Orthorhombic MgTa2O6 from first principles

This crystal was modelled from MgTa2O6 (P42/mnm) by rearranging the Mg and Ta atoms into a pattern of space group Cmmm.

How was it computed?
VASP relaxed the cell in PBEsol, with PBE PAW potentials (O, Mg, Ta_pv), a 520 eV cutoff, Gaussian smearing of 0.02 eV. That geometry also served for the hybrid HSE06@PBE (GPAW) and r2SCAN (GPAW). A copy was also relaxed with the machine-learned potential SevenNet-0.

Computing times, on virtual CPUs of a shared server
Method | k-points | One run
PBEsol (VASP) | 5×5×3 | not given
r2SCAN (GPAW) | 5×5×3 | 7.1 min on 8 CPUs
HSE06@PBE (GPAW) | 3×3×2 | 4.3 min on 6 CPUs
SevenNet-0 | n/a | under 1 s on 1 CPU
One run is the wall time to compute the 18-atom cell from scratch, at fixed geometry with those k-points, plus any analysis of its bands, orbitals and charges, which differs between methods.

Where are the atoms?
Orthorhombic, Cmmm (No. 65), with a = 6.614 Å, b = 6.728 Å, c = 9.283 Å
O 4j (0, 0.198, 1/2), 8n (0, 0.190, 0.173), 4g (0.289, 0, 0), 8o (0.298, 0, 0.345)
Mg 4l (0, 1/2, 0.157)
Ta 4k (0, 0, 0.325), 2a (0, 0, 0), 2c (0, 1/2, 1/2)

Mg has 6 O at 2.02 to 2.19 Å; Ta has 6 O at 1.91 to 2.10 Å.

What does the calculation predict?
Property | Method and value
Band gap (eV) | PBEsol gives 2.49, HSE06@PBE gives 4.46, r2SCAN gives 3.02
Formation energy (eV/atom) | PBEsol gives −2.906, SevenNet-0 gives −2.860
Volume per atom (Å³) | PBEsol gives 11.47, SevenNet-0 gives 11.79
Bulk modulus (GPa) | SevenNet-0 gives 169
Harmonic-mean electron mass (m_e) | PBEsol gives 0.911

In PBEsol the gap is direct; the valence edge is mainly O p; the conduction edge is mainly Ta d.

What has been measured?
A sample of this composition has been made, with a cell that fits P42/mnm (quoted by Law et al., 2014).

What is known of its stability?
At 0 K, SevenNet-0 finds a vibration that is very soft or unstable. In PBEsol another ordering, of space group P42/mnm, lies 51 meV/atom lower.